Relaxed structures: SnSb

Films of SnSb with (100) faces were cut to different thicknesses. Each has the bulk's composition, and bare surfaces. The in-plane lattice was held at the bulk's, and all atoms relaxed.

SnSb (I-4m2), relaxed in PBE (VASP):
{"group": "I-4m2", "cell": {"a": 6.052, "c": 3.183}, "sites": [["Sb", "2c", 0, 0.5, 0.25], ["Sn", "2a", 0, 0, 0]]}

The (100) surface of SnSb (I-4m2), 6.1 Å film, relaxed in PBE (VASP):
4
Lattice="6.052 0 0 0 3.1832 0 0 0 16.0269" pbc="T T F"
Sb 0 1.194 6.32
Sn 3.026 1.194 7.04
Sn 0 2.785 8.987
Sb 3.026 2.785 9.707

The (100) surface of SnSb (I-4m2), 9.1 Å film, relaxed in PBE (VASP):
6
Lattice="6.052 0 0 0 3.1832 0 0 0 19.0538" pbc="T T F"
Sn 3.026 1.722 6.539
Sb 0 0.73 6.604
Sb 3.026 2.274 9.527
Sn 0 3.167 9.527
Sb 0 0.73 12.45
Sn 3.026 1.722 12.515

The (100) surface of SnSb (I-4m2), 12.1 Å film, relaxed in PBE (VASP):
8
Lattice="6.052 0 0 0 3.1832 0 0 0 22.0807" pbc="T T F"
Sb 0 1.141 6.372
Sn 3.026 1.917 6.74
Sn 0 2.625 9.102
Sb 3.026 2.275 9.691
Sb 0 0.683 12.389
Sn 3.026 1.034 12.978
Sn 0 0.325 15.341
Sb 3.026 2.733 15.709

The (100) surface of SnSb (I-4m2), 15.1 Å film, relaxed in PBE (VASP):
10
Lattice="6.052 0 0 0 3.1832 0 0 0 25.1076" pbc="T T F"
Sb 0 0.632 6.42
Sn 3.026 1.116 6.758
Sn 0 0.239 9.42
Sb 3.026 2.618 9.526
Sb 0 0.922 12.554
Sn 3.026 1.804 12.554
Sb 3.026 2.618 15.581
Sn 0 0.239 15.687
Sn 3.026 1.116 18.35
Sb 0 0.632 18.688
